Relaxed structures: Ti2PtPdSi2

Biaxial strain was applied to Ti2PtPdSi2 in the (100) plane. Positive strain is tensile. Indices refer to the conventional cell of the ordered crystal (Pmn21). The atoms and the rest of the lattice relaxed, so that the only stress is the imposed one.

Ti2PtPdSi2 (Pmn21), +1% biaxial strain in the (100) plane, relaxed in r2SCAN (VASP):
{"group": "Pmn2_1", "cell": {"a": 3.749, "b": 6.407, "c": 7.44}, "sites": [["Pd", "2a", 0, 0.3956, 0.0652], ["Pt", "2a", 0, 0.8977, 0.4354], ["Si", "2a", 0, 0.0062, 0.125], ["Si", "2a", 0, 0.5087, 0.3741], ["Ti", "2a", 0, 0.279, 0.674], ["Ti", "2a", 0, 0.7773, 0.8262]]}

Ti2PtPdSi2 (Pmn21), +1% biaxial strain in the (100) plane, relaxed in PBE (VASP):
{"group": "Pmn2_1", "cell": {"a": 3.769, "b": 6.425, "c": 7.484}, "sites": [["Pd", "2a", 0, 0.3963, 0.0647], ["Pt", "2a", 0, 0.8981, 0.4359], ["Si", "2a", 0, 0.0053, 0.125], ["Si", "2a", 0, 0.5077, 0.3741], ["Ti", "2a", 0, 0.2793, 0.6745], ["Ti", "2a", 0, 0.7781, 0.8257]]}

Ti2PtPdSi2 (Pmn21), +2% biaxial strain in the (100) plane, relaxed in r2SCAN (VASP):
{"group": "Pmn2_1", "cell": {"a": 3.712, "b": 6.471, "c": 7.514}, "sites": [["Pd", "2a", 0, 0.3953, 0.0664], ["Pt", "2a", 0, 0.8978, 0.4342], ["Si", "2a", 0, 0.0068, 0.1255], ["Si", "2a", 0, 0.5096, 0.3735], ["Ti", "2a", 0, 0.2793, 0.6727], ["Ti", "2a", 0, 0.7775, 0.8277]]}

Ti2PtPdSi2 (Pmn21), +2% biaxial strain in the (100) plane, relaxed in PBE (VASP):
{"group": "Pmn2_1", "cell": {"a": 3.731, "b": 6.488, "c": 7.558}, "sites": [["Pd", "2a", 0, 0.396, 0.0658], ["Pt", "2a", 0, 0.8983, 0.4347], ["Si", "2a", 0, 0.0061, 0.1257], ["Si", "2a", 0, 0.5088, 0.3734], ["Ti", "2a", 0, 0.2798, 0.673], ["Ti", "2a", 0, 0.7784, 0.8274]]}

Ti2PtPdSi2 (Pmn21), +3% biaxial strain in the (100) plane, relaxed in r2SCAN (VASP):
{"group": "Pmn2_1", "cell": {"a": 3.676, "b": 6.534, "c": 7.587}, "sites": [["Pd", "2a", 0, 0.3949, 0.0676], ["Pt", "2a", 0, 0.898, 0.4329], ["Si", "2a", 0, 0.0075, 0.126], ["Si", "2a", 0, 0.5106, 0.373], ["Ti", "2a", 0, 0.2797, 0.6712], ["Ti", "2a", 0, 0.7778, 0.8294]]}

Ti2PtPdSi2 (Pmn21), +3% biaxial strain in the (100) plane, relaxed in PBE (VASP):
{"group": "Pmn2_1", "cell": {"a": 3.692, "b": 6.552, "c": 7.633}, "sites": [["Pd", "2a", 0, 0.3957, 0.067], ["Pt", "2a", 0, 0.8987, 0.4335], ["Si", "2a", 0, 0.0069, 0.1263], ["Si", "2a", 0, 0.51, 0.3728], ["Ti", "2a", 0, 0.2803, 0.6713], ["Ti", "2a", 0, 0.7786, 0.8292]]}

Ti2PtPdSi2 (Pmn21), +3% biaxial strain in the (100) plane, other dimensions held, relaxed in r2SCAN (VASP):
{"group": "Pmn2_1", "cell": {"a": 3.786, "b": 6.534, "c": 7.587}, "sites": [["Pd", "2a", 0, 0.395, 0.0663], ["Pt", "2a", 0, 0.8981, 0.4342], ["Si", "2a", 0, 0.0074, 0.1245], ["Si", "2a", 0, 0.5104, 0.3744], ["Ti", "2a", 0, 0.2784, 0.6734], ["Ti", "2a", 0, 0.777, 0.8272]]}

Ti2PtPdSi2 (Pmn21), +3% biaxial strain in the (100) plane, other dimensions held, relaxed in PBE (VASP):
{"group": "Pmn2_1", "cell": {"a": 3.806, "b": 6.552, "c": 7.633}, "sites": [["Pd", "2a", 0, 0.3957, 0.0657], ["Pt", "2a", 0, 0.8986, 0.4347], ["Si", "2a", 0, 0.0066, 0.1246], ["Si", "2a", 0, 0.5094, 0.3743], ["Ti", "2a", 0, 0.2788, 0.674], ["Ti", "2a", 0, 0.7779, 0.8267]]}
